Monoclinic ZrU3S4Se4 from first principles

ZrU3S4Se4 was built from USSe (Pnma) by replacing 25% of the U by Zr in an ordered pattern.

The geometry is from PBEsol (420 eV cutoff) under symmetry constraints. Values from the machine-learned potential MACE-MPA-0 follow a separate relaxation.

Computing times, on virtual CPUs of a shared AMD EPYC server
Method | k-points | One run
PBEsol | 5×8×4 | 2.4 min on 8 CPUs
r2SCAN | 5×8×4 | 2 min on 12 CPUs
HSE06 | 5×8×4 | 66 min on 16 CPUs
HSE12s | 5×8×4 | 2.4 h on 16 CPUs
MACE-MPA-0 | n/a | under 1 s on 1 CPU
One run is the wall time to compute the 12-atom cell from scratch, at fixed geometry with those k-points, plus any analysis of its bands, orbitals and charges, which differs between methods.

The formation energy's elemental references include the S8 molecule. In compounds of U, Np and Pu the orbital moment opposes the spin and is usually the larger, so a spin moment doesn't compare with a measured moment. Several 5f metals to which DFT gives moments, such as δ-Pu and UAl2, really have no magnetic order. Spin-orbit coupling is left out of the properties listed below, though it is strong in a 5f shell. PBEsol: Without a Hubbard U, the 5f levels lie too near the Fermi level, and PBEsol's volumes for magnetic 5f compounds are typically 4 to 5% below the measured ones. Bulk ZrU3S4Se4 was computed with parallel spins. At its relaxed geometry under PBEsol, the lower of two antiparallel starts ends about 70 meV per magnetic atom higher, and no other order was tried.

The crystal is monoclinic (Pm). Its primitive cell in fractional coordinates:
a, b, c = 7.17, 3.947, 8.478 Å; α, β, γ = 90°, 90.68°, 90°
S 0.8625 0.25 0.9297
S 0.1471 0.75 0.0584
S 0.351 0.25 0.5797
S 0.6455 0.75 0.4297
Se 0.0353 0.75 0.6647
Se 0.9744 0.25 0.3331
Se 0.5228 0.75 0.8445
Se 0.4635 0.25 0.1561
Zr 0.2271 0.25 0.8707
U 0.7708 0.75 0.1309
U 0.7245 0.25 0.633
U 0.2756 0.75 0.3694

Method | Formation energy (eV/atom) | Spin moment per atom (μB) | Volume per atom (Å³) | Bulk modulus (GPa)
PBEsol | −1.296 | 0.49 | 19.99 | n/a
MACE-MPA-0 | −1.288 | n/a | 20.76 | 98

It has no band gap in PBEsol, and the states at the Fermi level are mainly U f. r2SCAN in a DFT program disagrees on the formation energy, giving −1.679 eV/atom.

At 0 K, MACE-MPA-0 finds no imaginary vibration in a supercell of 24 atoms. Its PBEsol energy of mixing from USSe and ZrSSe in the Pnma structure is +27 meV/atom.